Relaxed structures: HfZrGeTiO8

One point defect at a time was put into HfZrGeTiO8: Ge vacancy; Zr-on-Ge antisite. The perfect cell has 60 atoms. Its lattice was held, and the atoms relaxed.

A neutral Ge vacancy in HfZrGeTiO8 (I-4), 60-atom cell, spin-polarized, relaxed in PBEsol:
{"group": "I-4", "cell": {"a": 10.96, "c": 10.435}, "sites": [["Ge", "8g", 0.0995, 0.6989, 0.4975], ["Hf", "2b", 0, 0, 0.5], ["Hf", "8g", 0.1026, 0.6988, 0.0018], ["O", "8g", 0.0175, 0.3573, 0.838], ["O", "8g", 0.0389, 0.3199, 0.5837], ["O", "8g", 0.0412, 0.8518, 0.8986], ["O", "8g", 0.0532, 0.8192, 0.1593], ["O", "8g", 0.0536, 0.8856, 0.6598], ["O", "8g", 0.059, 0.378, 0.0865], ["O", "8g", 0.0789, 0.8368, 0.4099], ["O", "8g", 0.084, 0.3427, 0.3311], ["O", "8g", 0.2106, 0.7538, 0.8328], ["O", "8g", 0.2186, 0.2619, 0.9185], ["Ti", "2d", 0, 0.5, 0.75], ["Ti", "8g", 0.0926, 0.1939, 0.2455], ["Zr", "2c", 0, 0.5, 0.25], ["Zr", "8g", 0.0957, 0.2023, 0.7534]]}

A neutral Zr-on-Ge antisite in HfZrGeTiO8 (I-4), 60-atom cell, relaxed in PBEsol:
{"group": "I-4", "cell": {"a": 10.96, "c": 10.435}, "sites": [["Ge", "8g", 0.1016, 0.7005, 0.4989], ["Hf", "2b", 0, 0, 0.5], ["Hf", "8g", 0.1003, 0.6956, 0.9974], ["O", "8g", 0.0194, 0.3574, 0.8369], ["O", "8g", 0.0262, 0.8465, 0.9065], ["O", "8g", 0.0372, 0.3207, 0.585], ["O", "8g", 0.0423, 0.8267, 0.1566], ["O", "8g", 0.0535, 0.8846, 0.6621], ["O", "8g", 0.0612, 0.3771, 0.0859], ["O", "8g", 0.0755, 0.8373, 0.4116], ["O", "8g", 0.0852, 0.3472, 0.3333], ["O", "8g", 0.2176, 0.7507, 0.832], ["O", "8g", 0.2238, 0.2596, 0.9172], ["Ti", "2d", 0, 0.5, 0.75], ["Ti", "8g", 0.1012, 0.1992, 0.2498], ["Zr", "2a", 0, 0, 0], ["Zr", "2c", 0, 0.5, 0.25], ["Zr", "8g", 0.0975, 0.2005, 0.7511]]}
